Relaxed structures: Co3InPbS2

Biaxial strain was applied to Co3InPbS2 in the (0001) plane. Positive strain is tensile. Indices refer to the conventional cell of the ordered crystal (R-3m). The atoms and the rest of the lattice relaxed, so that the only stress is the imposed one.

Co3InPbS2 (R-3m), -1.5% biaxial strain in the (0001) plane, relaxed in PBEsol (VASP):
{"group": "R-3m", "cell": {"a": 5.215, "c": 13.593}, "sites": [["Co", "9e", 0, 0.5, 0], ["In", "3b", 0, 0, 0.5], ["Pb", "3a", 0, 0, 0], ["S", "6c", 0, 0, 0.2217]]}

Co3InPbS2 (R-3m), -3% biaxial strain in the (0001) plane, relaxed in PBEsol (VASP):
{"group": "R-3m", "cell": {"a": 5.136, "c": 13.721}, "sites": [["Co", "9e", 0, 0.5, 0], ["In", "3b", 0, 0, 0.5], ["Pb", "3a", 0, 0, 0], ["S", "6c", 0, 0, 0.2214]]}

Co3InPbS2 (R-3m), -4.5% biaxial strain in the (0001) plane, relaxed in PBEsol (VASP):
{"group": "R-3m", "cell": {"a": 5.056, "c": 13.86}, "sites": [["Co", "9e", 0, 0.5, 0], ["In", "3b", 0, 0, 0.5], ["Pb", "3a", 0, 0, 0], ["S", "6c", 0, 0, 0.2213]]}

Co3InPbS2 (R-3m), -4.5% biaxial strain in the (0001) plane, other dimensions held, relaxed in PBEsol (VASP):
{"group": "R-3m", "cell": {"a": 5.056, "c": 13.474}, "sites": [["Co", "9e", 0, 0.5, 0], ["In", "3b", 0, 0, 0.5], ["Pb", "3a", 0, 0, 0], ["S", "6c", 0, 0, 0.2192]]}
